Relaxed structures: CdSnO3

Films of CdSnO3 with (0001) faces were cut to different thicknesses. Each has the bulk's composition, and bare surfaces. Indices refer to the conventional cell of the ordered crystal (R-3). The in-plane lattice was held at the bulk's, and all atoms relaxed.

The (0001) surface of CdSnO3 (R-3), 5.0 Å film, relaxed in PBEsol (Quantum ESPRESSO):
10
Lattice="5.484 0 0 -2.742 4.7493 0 0 0 17.0093" pbc="T T F"
Cd 0 3.166 6.926
O 3.775 0.205 7.348
O 1.033 1.378 7.348
O 3.419 3.166 7.348
Sn 0 0 8.505
Sn 2.742 1.583 8.505
O 1.709 0.205 9.661
O 4.451 1.378 9.661
O 2.065 3.166 9.661
Cd 0 3.166 10.084

The (0001) surface of CdSnO3 (R-3), 10.0 Å film, relaxed in PBEsol (Quantum ESPRESSO):
20
Lattice="5.484 0 0 -2.742 4.7493 0 0 0 22.0072" pbc="T T F"
Cd 0 3.166 7.032
O 3.742 0.247 7.311
O 1.085 1.386 7.311
O 3.4 3.117 7.311
Sn 0 0 8.342
Sn 2.742 1.583 8.564
O 1.669 0.137 9.625
O 4.531 1.377 9.625
O 2.026 3.236 9.625
Cd 0 3.166 10.546
Cd 0 0 11.461
O 0.953 1.79 12.382
O -1.669 3.029 12.382
O 0.716 4.68 12.382
Sn 2.742 1.583 13.443
Sn 0 3.166 13.665
O 2.084 0.049 14.696
O 4.399 1.781 14.696
O 1.743 2.919 14.696
Cd 0 0 14.975

The (0001) surface of CdSnO3 (R-3), 15.0 Å film, relaxed in PBEsol (Quantum ESPRESSO):
30
Lattice="5.484 0 0 -2.742 4.7493 0 0 0 27.0052" pbc="T T F"
Cd 0 3.166 7.027
O 3.743 0.245 7.313
O 1.083 1.385 7.313
O 3.401 3.119 7.313
Sn 0 0 8.35
Sn 2.742 1.583 8.562
O 1.666 0.147 9.631
O 4.524 1.369 9.631
O 2.036 3.233 9.631
Cd 0 3.166 10.528
Cd 0 0 11.485
O 0.934 1.824 12.35
O -1.629 3.029 12.35
O 0.696 4.646 12.35
Sn 2.742 1.583 13.302
Sn 0 3.166 13.703
O 2.046 0.103 14.655
O 4.371 1.72 14.655
O 1.808 2.926 14.655
Cd 0 0 15.52
Cd 2.742 1.583 16.477
O 0.706 1.516 17.374
O -1.782 3.38 17.374
O 1.076 4.602 17.374
Sn 0 3.166 18.443
Sn 0 0 18.655
O -0.658 1.63 19.692
O 1.659 3.364 19.692
O -1.001 4.504 19.692
Cd 2.742 1.583 19.978

The (0001) surface of CdSnO3 (R-3), 20.0 Å film, relaxed in PBEsol (Quantum ESPRESSO):
40
Lattice="5.484 0 0 -2.742 4.7493 0 0 0 32.0031" pbc="T T F"
Cd 0 3.166 7.02
O 3.743 0.245 7.306
O 1.083 1.385 7.306
O 3.4 3.119 7.306
Sn 0 0 8.343
Sn 2.742 1.583 8.555
O 1.666 0.146 9.624
O 4.524 1.37 9.624
O 2.036 3.233 9.624
Cd 0 3.166 10.524
Cd 0 0 11.479
O 0.935 1.822 12.347
O -1.631 3.029 12.347
O 0.697 4.648 12.347
Sn 2.742 1.583 13.306
Sn 0 3.166 13.696
O 2.055 0.101 14.658
O 4.369 1.729 14.658
O 1.802 2.919 14.658
Cd 0 0 15.505
Cd 2.742 1.583 16.498
O 0.687 1.482 17.345
O -1.802 3.413 17.345
O 1.115 4.603 17.345
Sn 0 3.166 18.307
Sn 0 0 18.697
O -0.697 1.685 19.656
O 1.631 3.304 19.656
O -0.935 4.51 19.656
Cd 2.742 1.583 20.524
Cd 0 3.166 21.479
O 3.702 0.213 22.379
O 1.076 1.437 22.379
O 3.448 3.099 22.379
Sn 0 0 23.448
Sn 2.742 1.583 23.66
O 1.659 0.198 24.698
O 4.483 1.338 24.698
O 2.084 3.213 24.698
Cd 0 3.166 24.983
